Relaxed structures: Ca6SnPbO2

In Ca6SnPbO2, every Ca atom was replaced by Zn, Sr or Ba. Each began in the structure of Ca6SnPbO2, and the atoms and the lattice relaxed within its symmetry.

Sr6SnPbO2 (Fm-3m), held on the lattice of Ca6SnPbO2, relaxed in PBE (VASP):
{"group": "Fm-3m", "cell": {"a": 9.726}, "sites": [["O", "8c", 0.25, 0.25, 0.25], ["Pb", "4b", 0, 0, 0.5], ["Sn", "4a", 0, 0, 0], ["Sr", "24d", 0, 0.25, 0.25]]}
